Relaxed structures: Sn3Si13

One point defect at a time was put into Sn3Si13: Si vacancy (site 5 of 13); Sn vacancy (site 1 of 3); Li interstitial. The perfect cell has 32 atoms. Its lattice was held, and the atoms relaxed.

A neutral Si vacancy (site 5 of 13) in Sn3Si13 (Cm), 32-atom cell, relaxed in r2SCAN:
31
Lattice="0 7.9845 0 0.6225 3.9922 -6.9018 -13.0648 -1.9961 0.0282" pbc="T T T"
Si -7.592 5.985 -6.72
Si -7.589 10.013 -6.621
Sn -0.226 6.003 -5.891
Sn -0.177 9.967 -5.895
Si -10.694 3.96 -5.78
Si -10.667 7.951 -5.684
Si -3.579 4.013 -5.121
Si -3.624 8.051 -5.017
Si -1.264 3.978 -4.736
Si -1.282 8.005 -4.692
Sn -7.41 5.774 -4.103
Sn -7.594 2.454 -3.962
Sn -4.718 2.105 -3.861
Sn -4.62 5.985 -3.898
Si -10.237 3.872 -3.431
Si -10.393 7.931 -3.266
Si -8.066 8.024 -2.948
Si -0.662 3.985 -2.47
Si -0.613 7.931 -2.453
Si -11.31 1.969 -2.311
Si -11.232 5.874 -2.313
Si -1.517 1.971 -1.473
Si -3.916 2.013 -1.421
Si -3.923 5.979 -1.43
Si -1.546 5.965 -1.449
Si -7.263 -0.001 -0.724
Si -4.838 0.004 -0.486
Si -7.206 4.014 -0.507
Si -4.818 4 -0.392
Si -10.574 1.984 0.005
Si -10.561 5.937 0.012

A neutral Si vacancy (site 5 of 13) in Sn3Si13 (Cm), 32-atom cell, relaxed in PBEsol (doubtful: it relaxed to a cell whose proportions differ from the given one's by over 8%):
31
Lattice="0.0001 7.9666 0 0.619 3.9833 -6.8783 -13.0236 -1.9917 0.0252" pbc="T T T"
Si -7.543 5.976 -6.646
Si -7.541 9.967 -6.608
Sn -0.204 5.995 -5.865
Sn -0.174 9.941 -5.867
Si -10.632 3.978 -5.765
Si -10.616 7.952 -5.659
Si -3.573 3.993 -5.112
Si -3.652 7.988 -5.026
Si -1.263 3.977 -4.709
Si -1.311 7.978 -4.675
Sn -7.506 5.637 -3.999
Sn -4.702 2.069 -3.865
Sn -7.556 2.406 -3.945
Sn -4.68 5.935 -3.878
Si -10.164 3.945 -3.421
Si -10.351 7.949 -3.247
Si -8.022 7.979 -2.922
Si -0.636 3.997 -2.454
Si -0.619 7.929 -2.442
Si -11.241 2.019 -2.311
Si -11.21 5.901 -2.308
Si -1.5 1.983 -1.465
Si -3.893 2.008 -1.428
Si -3.913 5.96 -1.431
Si -1.542 5.963 -1.443
Si -7.237 0 -0.697
Si -7.211 3.991 -0.641
Si -4.821 0.003 -0.495
Si -4.826 3.983 -0.426
Si -10.516 2.003 -0.001
Si -10.515 5.945 0.009

A neutral Sn vacancy (site 1 of 3) in Sn3Si13 (Cm), 32-atom cell, relaxed in r2SCAN:
31
Lattice="0 7.9845 0 0.6225 3.9922 -6.9018 -13.0648 -1.9961 0.0282" pbc="T T T"
Si -9.922 5.974 -6.728
Si -7.54 5.978 -6.607
Si -9.788 9.993 -6.628
Si -7.354 9.987 -6.458
Sn -0.338 5.979 -5.828
Sn -0.109 9.987 -5.802
Si -10.724 3.984 -5.56
Si -10.595 7.988 -5.544
Si -3.711 3.801 -5.016
Si -3.682 8.174 -5.009
Si -1.365 3.914 -4.631
Si -1.321 8.058 -4.617
Sn -7.162 5.987 -4.066
Sn -5.767 1.995 -3.983
Sn -4.422 5.991 -3.895
Si -10.25 3.933 -3.174
Si -10.202 8.049 -3.159
Si -7.841 3.813 -2.89
Si -7.808 8.166 -2.88
Si -0.649 3.983 -2.382
Si -0.559 7.997 -2.368
Si -11.291 1.989 -2.151
Si -11.111 5.997 -2.111
Si -4.051 1.993 -1.546
Si -1.622 1.987 -1.455
Si -3.856 5.996 -1.396
Si -1.474 5.999 -1.365
Si -7.176 -0.006 -0.622
Si -7.193 3.995 -0.626
Si -4.795 0.001 -0.429
Si -4.791 3.996 -0.427

A neutral Sn vacancy (site 1 of 3) in Sn3Si13 (Cm), 32-atom cell, relaxed in PBEsol (doubtful: it relaxed to a cell whose proportions differ from the given one's by over 8%):
31
Lattice="0.0001 7.9666 0 0.619 3.9833 -6.8783 -13.0236 -1.9917 0.0252" pbc="T T T"
Si -9.889 5.956 -6.712
Si -7.509 5.964 -6.582
Si -9.756 9.972 -6.609
Si -7.33 9.965 -6.425
Sn -0.348 5.969 -5.81
Sn -0.097 9.965 -5.778
Si -10.693 3.975 -5.545
Si -10.546 7.966 -5.526
Si -3.708 3.755 -4.996
Si -3.682 8.196 -4.986
Si -1.369 3.903 -4.615
Si -1.326 8.046 -4.596
Sn -5.764 1.992 -3.969
Sn -7.153 5.974 -4.037
Sn -4.4 5.977 -3.906
Si -10.219 3.923 -3.165
Si -10.17 8.029 -3.145
Si -7.815 3.771 -2.884
Si -7.784 8.177 -2.871
Si -0.65 3.975 -2.371
Si -0.548 7.979 -2.355
Si -11.262 1.983 -2.149
Si -11.072 5.982 -2.106
Si -4.045 1.99 -1.565
Si -1.622 1.98 -1.458
Si -3.847 5.983 -1.402
Si -1.47 5.988 -1.359
Si -7.147 -0.007 -0.617
Si -7.167 3.987 -0.622
Si -4.772 0.002 -0.434
Si -4.768 3.986 -0.43

A neutral Li interstitial in Sn3Si13 (Cm), 32-atom cell, relaxed in r2SCAN:
33
Lattice="0 7.9845 0 0.6225 3.9922 -6.9018 -13.0648 -1.9961 0.0282" pbc="T T T"
Si -9.948 5.986 -6.739
Si -7.586 5.998 -6.655
Si -9.948 9.987 -6.742
Si -7.584 9.977 -6.657
Sn -0.132 5.994 -5.815
Sn -0.133 9.978 -5.82
Si -10.634 3.993 -5.559
Si -10.631 7.989 -5.567
Li -6.002 3.989 -5.183
Si -3.463 3.99 -5.055
Si -3.486 7.984 -5.091
Si -1.188 7.986 -4.654
Si -1.165 3.993 -4.642
Sn -7.276 1.925 -4.084
Sn -7.275 6.055 -4.084
Sn -4.478 1.959 -3.842
Sn -4.477 6.022 -3.843
Si -10.437 3.991 -3.145
Si -10.521 7.983 -3.147
Si -8.104 3.99 -2.823
Si -8.212 7.982 -2.794
Si -0.684 7.979 -2.362
Si -0.682 3.996 -2.349
Si -11.364 2.009 -2.12
Si -11.366 5.975 -2.122
Si -3.889 2.003 -1.361
Si -1.528 1.993 -1.359
Si -3.897 5.98 -1.36
Si -1.54 5.991 -1.36
Si -7.248 0.004 -0.69
Si -7.231 3.994 -0.639
Si -4.803 0.001 -0.43
Si -4.824 3.99 -0.428

A neutral Li interstitial in Sn3Si13 (Cm), 32-atom cell, relaxed in PBEsol (doubtful: it relaxed to a cell whose proportions differ from the given one's by over 8%):
33
Lattice="0.0001 7.9666 0 0.619 3.9833 -6.8783 -13.0236 -1.9917 0.0252" pbc="T T T"
Si -9.914 5.97 -6.726
Si -9.911 9.966 -6.731
Si -7.556 5.983 -6.646
Si -7.552 9.956 -6.65
Sn -0.114 5.98 -5.795
Sn -0.11 9.957 -5.799
Si -10.576 3.983 -5.541
Si -10.566 7.971 -5.55
Li -5.999 3.981 -5.147
Si -3.47 7.966 -5.08
Si -3.456 3.981 -5.033
Si -1.157 3.983 -4.628
Si -1.176 7.969 -4.642
Sn -7.279 1.909 -4.08
Sn -7.276 6.053 -4.078
Sn -4.478 1.949 -3.831
Sn -4.474 6.015 -3.83
Si -10.407 3.981 -3.134
Si -10.516 7.965 -3.136
Si -8.077 3.981 -2.815
Si -8.214 7.965 -2.768
Si -0.691 7.96 -2.353
Si -0.69 3.99 -2.338
Si -11.34 2.009 -2.116
Si -11.343 5.956 -2.119
Si -3.876 1.998 -1.355
Si -1.521 1.988 -1.354
Si -3.888 5.968 -1.351
Si -1.538 5.978 -1.352
Si -7.205 0.005 -0.688
Si -7.196 3.983 -0.639
Si -4.784 0.002 -0.425
Si -4.807 3.98 -0.432
